Relaxed structures: MgCu2

One point defect at a time was put into MgCu2: Cu-on-Mg antisite; Cu vacancy; O interstitial. The perfect cell has 24 atoms. Its lattice was held, and the atoms relaxed.

A neutral O interstitial in MgCu2 (Fd-3m), 24-atom cell, relaxed in PBE (VASP):
25
Lattice="0 0 -7.0493 0 -7.0493 0 -7.0493 0 0" pbc="T T T"
Mg -3.572 -7.025 -7.025
Mg -7.032 -3.54 -7.02
Cu -6.13 -6.186 -6.186
Cu -4.368 -4.409 -6.168
Cu -2.652 -2.607 -6.203
Cu -0.862 -0.873 -6.179
Mg -1.738 -5.32 -5.32
Mg -5.311 -1.73 -5.302
Cu -0.773 -2.631 -4.509
Cu -2.632 -0.837 -4.451
Cu -4.368 -6.168 -4.409
Cu -6.146 -4.44 -4.44
Mg -3.709 -3.581 -3.581
Mg -7.032 -7.02 -3.54
O -2.018 -2.961 -2.961
Cu -6.101 -2.669 -2.669
Cu -2.652 -6.203 -2.607
Cu -0.773 -4.509 -2.631
Cu -4.452 -0.84 -2.648
Mg -5.311 -5.302 -1.73
Mg -1.789 -1.62 -1.62
Cu -0.862 -6.179 -0.873
Cu -6.178 -0.904 -0.904
Cu -2.632 -4.451 -0.837
Cu -4.452 -2.648 -0.84
